Relaxed structures: Hf2Pd

One point defect at a time was put into Hf2Pd: Hf vacancy; Pd-on-Hf antisite. The perfect cell has 27 atoms. Its lattice was held, and the atoms relaxed.

A neutral Hf vacancy in Hf2Pd (I4/mmm), 27-atom cell, relaxed in r2SCAN (VASP):
{"group": "I4mm", "cell": {"a": 9.788, "c": 10.8}, "sites": [["Hf", "2a", 0, 0, 0.359], ["Hf", "8c", 0.1649, 0.1649, 0.8394], ["Hf", "8c", 0.1651, 0.1651, 0.1628], ["Hf", "8d", 0, 0.3322, 0.6538], ["Hf", "8d", 0, 0.3355, 0.3425], ["Pd", "2a", 0, 0, 0.0041], ["Pd", "8c", 0.1763, 0.1763, 0.4936], ["Pd", "8d", 0, 0.3325, 0.0028]]}

A neutral Hf vacancy in Hf2Pd (I4/mmm), 27-atom cell, relaxed in PBEsol (VASP):
{"group": "I4mm", "cell": {"a": 9.765, "c": 10.6}, "sites": [["Hf", "2a", 0, 0, 0.3859], ["Hf", "8c", 0.1605, 0.1605, 0.1711], ["Hf", "8c", 0.1617, 0.1617, 0.8288], ["Hf", "8d", 0, 0.3387, 0.6468], ["Hf", "8d", 0, 0.3392, 0.3465], ["Pd", "2a", 0, 0, 0.9974], ["Pd", "8c", 0.1878, 0.1878, 0.4937], ["Pd", "8d", 0, 0.3099, 0.0028]]}

A neutral Pd-on-Hf antisite in Hf2Pd (I4/mmm), 27-atom cell, relaxed in r2SCAN (VASP):
{"group": "I4mm", "cell": {"a": 9.788, "c": 10.8}, "sites": [["Hf", "2a", 0, 0, 0.3512], ["Hf", "8c", 0.1656, 0.1656, 0.16], ["Hf", "8c", 0.168, 0.168, 0.8428], ["Hf", "8d", 0, 0.3315, 0.653], ["Hf", "8d", 0, 0.3353, 0.3396], ["Pd", "2a", 0, 0, 0.0064], ["Pd", "2a", 0, 0, 0.6937], ["Pd", "8c", 0.1696, 0.1696, 0.4936], ["Pd", "8d", 0, 0.3342, 0.9982]]}

A neutral Pd-on-Hf antisite in Hf2Pd (I4/mmm), 27-atom cell, relaxed in PBEsol (VASP):
{"group": "I4mm", "cell": {"a": 9.765, "c": 10.6}, "sites": [["Hf", "2a", 0, 0, 0.3712], ["Hf", "8c", 0.1628, 0.1628, 0.8349], ["Hf", "8c", 0.163, 0.163, 0.1675], ["Hf", "8d", 0, 0.3338, 0.6481], ["Hf", "8d", 0, 0.3388, 0.3433], ["Pd", "2a", 0, 0, 0.0074], ["Pd", "2a", 0, 0, 0.665], ["Pd", "8c", 0.1806, 0.1806, 0.4931], ["Pd", "8d", 0, 0.3194, 0.0023]]}
